Computed properties of RuNi2Pt2Pd (P4/mmm)

RuNi2Pt2Pd was built from RuPt4Pd (P4/mmm) by replacing 50% of the Pt by Ni in an ordered pattern, then rearranging the Pt and Ni atoms into a pattern of space group P4/mmm.

Method
PBEsol: plane-wave DFT (our DFT code), gave the structure
HSE06: hybrid DFT (our DFT code), at the PBEsol geometry
PET-OMat-S: machine-learned potential, relaxed for itself
SCAN+rVV10: meta-GGA DFT (VASP), at the PBEsol geometry

Computing times, on virtual CPUs of a shared AMD EPYC server
Method | k-points | One run
PBEsol (our DFT code) | 13×13×3 | 56 s on 1 CPU
SCAN+rVV10 (VASP) | 13×13×3 | not given
HSE06 (our DFT code) | 11×11×3 | 2 min on 8 CPUs
HSEsol (our DFT code) | 11×11×3 | 2 min on 8 CPUs
PET-OMat-S | n/a | under 1 s on 1 CPU
PBEsol+DMFT (w2dynamics) | 18×18×4 | not given
One run is the wall time to compute the 6-atom cell from scratch, at fixed geometry with those k-points, plus any analysis of its bands, orbitals and charges, which differs between methods. DMFT's k-points and times are for primitive cells, which can have fewer atoms, and one run covers its bands and all the iterations of its loop.

HSE06 tends to make a metal's bands too wide and its moments too large, so a GGA is often nearer to measurement. SCAN+rVV10 is the meta-GGA SCAN with nonlocal correlation for dispersion forces. The density of states is a broadened average over interpolated bands, and can be 20% or more from the value at the Fermi level itself. The spins were started parallel, and another order may lie lower.

Structure
The crystal is tetragonal (P4/mmm). Its primitive cell in extended XYZ format, in Å:
6
Lattice="-2.6908 0 0 0 -2.6908 0 0 0 10.918" pbc="T T T"
Ru 0 0 0
Pd -1.345 -1.345 5.459
Ni 0 0 3.698
Ni 0 0 7.22
Pt -1.345 -1.345 1.909
Pt -1.345 -1.345 9.009

Stability
At 0 K, PBEsol finds no imaginary vibration at the zone centre.

Properties
Property | PBEsol | HSE06 | PET-OMat-S | SCAN+rVV10
Formation energy (eV/atom) | −0.003 | n/a | −0.002 | n/a
Spin moment per atom (μB) | 0.23 | 0.55 | n/a | 0.32
Volume per atom (Å³) | 13.17 | n/a | 13.71 | n/a
Bulk modulus (GPa) | 254 | n/a | 212 | n/a
Density of states at E_F (states/eV per atom) | 1.53 | 0.49 | n/a | 1.05
Shear modulus (GPa) | 114 | n/a | 92 | n/a

It has no band gap in PBEsol, and the states at the Fermi level are mainly Ni d and Pt d. It has none in HSE06 or HSEsol either. Dynamical mean-field theory (PBEsol+DMFT in w2dynamics; U = 8.5 eV and J = 0.93 eV on Ni d; U = 5.1 eV and J = 0.7 eV on Pd d; U = 4.7 eV and J = 0.62 eV on Ru d) describes the paramagnet at 600 K. Such results depend on U and J. The paramagnet is a Fermi liquid. It has a mass enhancement of 1.8 and no large unscreened d moment.